Relaxed structures: Ti5Ru2C3

One point defect at a time was put into Ti5Ru2C3: Ti vacancy (site 1 of 3); Ti vacancy (site 3 of 3); Ru-on-Ti antisite (site 3 of 3). The perfect cell has 40 atoms. Its lattice was held, and the atoms relaxed.

Ti5Ru2C3 (R-3m), relaxed in r2SCAN:
{"group": "R-3m", "cell": {"a": 3.01, "c": 46.345}, "sites": [["C", "3a", 0, 0, 0], ["C", "6c", 0, 0, 0.1387], ["Ru", "6c", 0, 0, 0.4031], ["Ti", "3b", 0, 0, 0.5], ["Ti", "6c", 0, 0, 0.2196], ["Ti", "6c", 0, 0, 0.307]]}

Ti5Ru2C3 (R-3m), relaxed in PBEsol:
{"group": "R-3m", "cell": {"a": 2.981, "c": 46.216}, "sites": [["C", "3a", 0, 0, 0], ["C", "6c", 0, 0, 0.1388], ["Ru", "6c", 0, 0, 0.4032], ["Ti", "3b", 0, 0, 0.5], ["Ti", "6c", 0, 0, 0.2195], ["Ti", "6c", 0, 0, 0.3071]]}

A neutral Ti vacancy (site 1 of 3) in Ti5Ru2C3 (R-3m), 40-atom cell, relaxed in r2SCAN:
{"group": "R-3m", "cell": {"a": 6.02, "c": 46.345}, "sites": [["C", "3b", 0, 0, 0.5], ["C", "6c", 0, 0, 0.3606], ["C", "9d", 0, 0.5, 0.5], ["C", "18h", 0.0121, 0.5061, 0.3628], ["Ru", "6c", 0, 0, 0.0967], ["Ru", "18h", 0.0154, 0.5077, 0.0972], ["Ti", "6c", 0, 0, 0.1932], ["Ti", "6c", 0, 0, 0.2794], ["Ti", "9e", 0, 0.5, 0], ["Ti", "18h", 0.0003, 0.5002, 0.8072], ["Ti", "18h", 0.0069, 0.5034, 0.7184]]}

A neutral Ti vacancy (site 1 of 3) in Ti5Ru2C3 (R-3m), 40-atom cell, relaxed in PBEsol:
{"group": "R-3m", "cell": {"a": 5.962, "c": 46.216}, "sites": [["C", "3b", 0, 0, 0.5], ["C", "6c", 0, 0, 0.3605], ["C", "9d", 0, 0.5, 0.5], ["C", "18h", 0.0103, 0.5052, 0.3624], ["Ru", "6c", 0, 0, 0.0966], ["Ru", "18h", 0.0127, 0.5063, 0.097], ["Ti", "6c", 0, 0, 0.1931], ["Ti", "6c", 0, 0, 0.2797], ["Ti", "9e", 0, 0.5, 0], ["Ti", "18h", 0.0001, 0.5, 0.8072], ["Ti", "18h", 0.0056, 0.5028, 0.7184]]}

A neutral Ti vacancy (site 3 of 3) in Ti5Ru2C3 (R-3m), 40-atom cell, relaxed in r2SCAN:
{"group": "R3m", "cell": {"a": 6.02, "c": 46.345}, "sites": [["C", "3a", 0, 0, 0.3612], ["C", "3a", 0, 0, 0.5012], ["C", "3a", 0, 0, 0.6383], ["C", "9b", 0.0003, 0.5002, 0.3612], ["C", "9b", 0.0011, 0.5005, 0.6386], ["C", "9b", 0.0124, 0.5062, 0.4993], ["Ru", "3a", 0, 0, 0.0981], ["Ru", "3a", 0, 0, 0.9021], ["Ru", "9b", 0.0158, 0.5079, 0.0971], ["Ru", "9b", 0.0388, 0.5194, 0.9028], ["Ti", "3a", 0, 0, 0.2819], ["Ti", "3a", 0, 0, 0.72], ["Ti", "3a", 0, 0, 0.8059], ["Ti", "3a", 0, 0, 0.9998], ["Ti", "9b", 0.0003, 0.5002, 0.7195], ["Ti", "9b", 0.0021, 0.501, 0.2797], ["Ti", "9b", 0.0073, 0.5036, 0.8085], ["Ti", "9b", 0.1672, 0.3344, 0.3334], ["Ti", "9b", 0.1705, 0.341, 0.526]]}

A neutral Ti vacancy (site 3 of 3) in Ti5Ru2C3 (R-3m), 40-atom cell, relaxed in PBEsol:
{"group": "R3m", "cell": {"a": 5.962, "c": 46.216}, "sites": [["C", "3a", 0, 0, 0.1389], ["C", "3a", 0, 0, 0.8615], ["C", "3a", 0, 0, 0.999], ["C", "9b", 0.1668, 0.3336, 0.4722], ["C", "9b", 0.1674, 0.3347, 0.1946], ["C", "9b", 0.1719, 0.3438, 0.3339], ["Ru", "3a", 0, 0, 0.4023], ["Ru", "3a", 0, 0, 0.5976], ["Ru", "9b", 0.1736, 0.3472, 0.7364], ["Ru", "9b", 0.1847, 0.3694, 0.9305], ["Ti", "3a", 0, 0, 0.2182], ["Ti", "3a", 0, 0, 0.5002], ["Ti", "3a", 0, 0, 0.6938], ["Ti", "3a", 0, 0, 0.7802], ["Ti", "9b", 0.0009, 0.5005, 0.5], ["Ti", "9b", 0.0062, 0.5031, 0.3073], ["Ti", "9b", 0.1667, 0.3335, 0.114], ["Ti", "9b", 0.1677, 0.3353, 0.5535], ["Ti", "9b", 0.1697, 0.3395, 0.0248]]}

A neutral Ru-on-Ti antisite (site 3 of 3) in Ti5Ru2C3 (R-3m), 40-atom cell, relaxed in r2SCAN:
{"group": "R3m", "cell": {"a": 6.02, "c": 46.345}, "sites": [["C", "3a", 0, 0, 0.3615], ["C", "3a", 0, 0, 0.5001], ["C", "3a", 0, 0, 0.6389], ["C", "9b", 0.0004, 0.5002, 0.3614], ["C", "9b", 0.0014, 0.5007, 0.639], ["C", "9b", 0.0047, 0.5023, 0.4994], ["Ru", "3a", 0, 0, 0.0973], ["Ru", "3a", 0, 0, 0.1886], ["Ru", "3a", 0, 0, 0.9027], ["Ru", "9b", 0.0228, 0.5114, 0.9033], ["Ru", "9b", 0.1693, 0.3387, 0.4302], ["Ti", "3a", 0, 0, 0.0001], ["Ti", "3a", 0, 0, 0.2813], ["Ti", "3a", 0, 0, 0.7195], ["Ti", "3a", 0, 0, 0.8079], ["Ti", "9b", 0.0002, 0.5001, 0.8069], ["Ti", "9b", 0.0012, 0.5006, 0.2803], ["Ti", "9b", 0.1668, 0.3336, 0.3335], ["Ti", "9b", 0.1668, 0.3336, 0.0532], ["Ti", "9b", 0.1672, 0.3345, 0.5268]]}

A neutral Ru-on-Ti antisite (site 3 of 3) in Ti5Ru2C3 (R-3m), 40-atom cell, relaxed in PBEsol:
{"group": "R3m", "cell": {"a": 5.962, "c": 46.216}, "sites": [["C", "3a", 0, 0, 0.1387], ["C", "3a", 0, 0, 0.861], ["C", "3a", 0, 0, 0.9998], ["C", "9b", 0.1668, 0.3336, 0.4721], ["C", "9b", 0.1674, 0.3348, 0.1943], ["C", "9b", 0.1688, 0.3376, 0.3338], ["Ru", "3a", 0, 0, 0.3112], ["Ru", "3a", 0, 0, 0.4028], ["Ru", "3a", 0, 0, 0.5972], ["Ru", "9b", 0.0048, 0.5024, 0.4032], ["Ru", "9b", 0.177, 0.354, 0.9301], ["Ti", "3a", 0, 0, 0.2186], ["Ti", "3a", 0, 0, 0.4999], ["Ti", "3a", 0, 0, 0.692], ["Ti", "3a", 0, 0, 0.7806], ["Ti", "9b", 0.0003, 0.5001, 0.4999], ["Ti", "9b", 0.0003, 0.5001, 0.6931], ["Ti", "9b", 0.0003, 0.5001, 0.7803], ["Ti", "9b", 0.0005, 0.5002, 0.3065], ["Ti", "9b", 0.1672, 0.3343, 0.5529]]}
